Y4Hf3Zr3O18 (Cm)

Y4Hf3Zr3O18 was modelled from Y4Hf3Ti3O18 (Cm; itself made from La2Ti3O9 by substitution) by replacing Ti by Zr.

Method
We optimised the atoms and lattice with plane-wave r2SCAN in VASP, keeping the symmetry. We then ran G0W0@r2SCAN (VASP) on the result.

Computing times, on virtual CPUs of a shared AMD EPYC server
Method | k-points | One run
r2SCAN (VASP) | 4×4×4 | not given
r2SCAN (GPAW) | 4×4×4 | 43 min on 8 CPUs
r2SCAN+rVV10 (VASP) | 4×4×4 | not given
r2SCAN0 (VASP) | 2×2×2 | not given
HSE06 (VASP) | 3×3×3 | not given
G0W0@r2SCAN (VASP) | 2×2×2 | not given
One run is the wall time to compute the 28-atom cell from scratch, at fixed geometry with those k-points, plus any analysis of its bands, orbitals and charges, which differs between methods. Semilocal runs correct the energies, forces and stresses of HSE06 (VASP) for a coarse k-mesh, and a single run's time leaves them out.

A machine-learned potential finds that this structure, once disturbed, distorts and gains at least 70 meV per atom. The G0W0@r2SCAN gap is rough, as its basis and k-mesh aren't fully converged.

Structure
data_Y4Hf3Zr3O18
_symmetry_space_group_name_H-M 'Cm'
_symmetry_Int_Tables_number 8
_cell_length_a 16.757
_cell_length_b 5.849
_cell_length_c 9.948
_cell_angle_alpha 90
_cell_angle_beta 126.17
_cell_angle_gamma 90
loop_
_atom_site_label
_atom_site_fract_x
_atom_site_fract_y
_atom_site_fract_z
O1 0.0009 0 0.5005
O2 0.2077 0 0.9967
O3 0.3596 0 0.5117
O4 0.007 0.2379 0.811
O5 0.3685 0.2043 0.2691
O6 0.4991 0 0.0001
O7 0.1626 0.252 0.1873
O8 0.3348 0.2422 0.8067
O9 0.4923 0.2643 0.1881
O10 0.1318 0.2966 0.7329
O11 0.6383 0 0.49
O12 0.7929 0 0.0029
Zr1 0.0766 0 0.7479
Zr2 0.5983 0 0.25
Zr3 0.9236 0 0.2526
Y1 0.0047 0 0.0053
Y2 0.3567 0 0.0341
Y3 0.5006 0 0.5017
Y4 0.6431 0 0.9623
Hf1 0.2638 0 0.2533
Hf2 0.4024 0 0.7518
Hf3 0.738 0 0.7486

Stability
At 0 K, the machine-learned potential MACE-MPA-0 finds it unstable, with imaginary vibration at the zone centre (down to 174i cm⁻¹).

Properties
Band gap (eV): r2SCAN gives 3.43, G0W0@r2SCAN gives 4.48
Formation energy (eV/atom): r2SCAN gives −3.719
Volume per atom (Å³): r2SCAN gives 14.06

In r2SCAN the gap is nearly direct; the valence edge is mainly O p; the conduction edge is mainly Y d and Zr d.